Relaxed structures: SnMoS4

Biaxial strain was applied to SnMoS4 in the (001) plane. Positive strain is tensile. Indices refer to the conventional cell of the ordered crystal (P21/m). The atoms and the rest of the lattice relaxed, so that the only stress is the imposed one.

SnMoS4 (P21/m), -0.5% biaxial strain in the (001) plane, relaxed in PBE+D3(BJ) (GPAW):
{"group": "P2_1/m", "cell": {"a": 5.992, "b": 3.419, "c": 11.704, "beta": 99.04}, "sites": [["Mo", "2e", 0.1979, 0.25, 0.0046], ["S", "2e", 0.038, 0.25, 0.3654], ["S", "2e", 0.1335, 0.75, 0.1404], ["S", "2e", 0.384, 0.75, 0.8956], ["S", "2e", 0.4559, 0.25, 0.6345], ["Sn", "2e", 0.2501, 0.75, 0.4983]]}

SnMoS4 (P21/m), -1% biaxial strain in the (001) plane, relaxed in PBE+D3(BJ) (GPAW):
{"group": "P2_1/m", "cell": {"a": 5.962, "b": 3.402, "c": 11.746, "beta": 98.94}, "sites": [["Mo", "2e", 0.198, 0.25, 0.0048], ["S", "2e", 0.038, 0.25, 0.3654], ["S", "2e", 0.1338, 0.75, 0.1405], ["S", "2e", 0.384, 0.75, 0.8952], ["S", "2e", 0.4558, 0.25, 0.6344], ["Sn", "2e", 0.2501, 0.75, 0.4982]]}

SnMoS4 (P21/m), -1.5% biaxial strain in the (001) plane, relaxed in PBE+D3(BJ) (GPAW):
{"group": "P2_1/m", "cell": {"a": 5.932, "b": 3.384, "c": 11.787, "beta": 98.83}, "sites": [["Mo", "2e", 0.1982, 0.25, 0.0049], ["S", "2e", 0.0381, 0.25, 0.3654], ["S", "2e", 0.1339, 0.75, 0.1405], ["S", "2e", 0.3841, 0.75, 0.8948], ["S", "2e", 0.4556, 0.25, 0.6344], ["Sn", "2e", 0.2501, 0.75, 0.4982]]}

SnMoS4 (P21/m), -1.5% biaxial strain in the (001) plane, other dimensions held, relaxed in PBE+D3(BJ) (GPAW):
{"group": "P2_1/m", "cell": {"a": 5.932, "b": 3.384, "c": 11.656, "beta": 99.01}, "sites": [["Mo", "2e", 0.1983, 0.25, 0.0048], ["S", "2e", 0.0367, 0.25, 0.3639], ["S", "2e", 0.1347, 0.75, 0.1418], ["S", "2e", 0.3837, 0.75, 0.8936], ["S", "2e", 0.456, 0.25, 0.6358], ["Sn", "2e", 0.25, 0.75, 0.4979]]}
